Crystal record: CaMg2NAs (P4/mmm)

This crystal was built from CaMg2NSb (P4/mmm) by replacing Sb by As.

Method
The geometry is from r2SCAN (VASP, 520 eV cutoff) under symmetry constraints. Single-point runs followed with the hybrid HSE06 (VASP). Values from PBEsol (VASP) and the machine-learned potential PET-OMAD-S follow a separate relaxation.

Computing times, on virtual CPUs of a shared Intel Xeon server
Method | k-points | One run
r2SCAN (VASP) | 5×5×5 | not given
PBEsol (VASP) | 5×5×5 | not given
r2SCAN+D3(BJ) (GPAW) | 5×5×5 | 85 s on 2 CPUs
mTASK (VASP) | 5×5×5 | not given
MN15 (VASP) | 3×3×3 | not given
HSE06 (VASP) | 3×3×3 | not given
PET-OMAD-S | n/a | under 1 s on 1 CPU
One run is the wall time to compute the 5-atom cell from scratch, at fixed geometry with those k-points, plus any analysis of its bands, orbitals and charges, which differs between methods.

A machine-learned potential finds that this structure, once disturbed, distorts and gains at least 22 meV per atom. Optical values are for the mean permittivity over polarisations, from direct transitions, broadened by 0.1 eV or more, and lack excitons, local fields and phonons. They have a k-mesh of their own (14×14×14), which can leave them a few per cent off. For HSE06 they come from its own bands, often on a coarser mesh. The onset of absorption is not the band gap. In tests on known crystals, it was typically 23% too low in PBEsol and 8% too low in r2SCAN, but 9% too high with the hybrid HSE06. In tests on transparent crystals, the index at 589 nm was typically 11% too high in PBEsol and 6% too high in r2SCAN, and 3 or 4% off with the hybrid HSE06. In tests on known crystals, the index and extinction at 193 nm were typically 0.1 off, and at times 0.6. A method whose gap is too narrow can find absorption in a crystal that is really transparent at that wavelength.

Structure
The crystal is tetragonal, P4/mmm (No. 123), with a = 4.234 Å, c = 4.762 Å. Its sites are N 1b (0, 0, 1/2); Mg 2e (0, 1/2, 1/2); Ca 1a (0, 0, 0); As 1c (1/2, 1/2, 0).

Properties
Property | r2SCAN | HSE06 | PBEsol | PET-OMAD-S
Band gap (eV) | 0.40 | 0.61 | 0.00 | n/a
Formation energy (eV/atom) | −1.018 | n/a | −0.913 | −0.914
Volume per atom (Å³) | 17.08 | n/a | 16.93 | 16.90
Onset of strong absorption (10 per μm), in eV | 1.80 | 2.29 | n/a | n/a
Reflectance at 589 nm (%) | 29.8 | 28.3 | 36.0 | n/a
Refractive index at 589 nm | 3.29 | 3.23 | 3.78 | n/a
Extinction coefficient at 193 nm | 2.02 | 2.19 | 1.84 | n/a

In r2SCAN the valence edge is mainly As p and N p; the conduction edge is mainly Mg s and As s. MN15 typically makes a semiconductor's gap 1.1 eV too wide. The hybrid MN15 in the program VASP disagrees on the band gap, giving 2.29 eV. mTASK in the program VASP disagrees on the band gap, giving 1.44 eV.

Stability
At 0 K, PBEsol finds it unstable, with imaginary vibration at the zone centre (down to 65i cm⁻¹).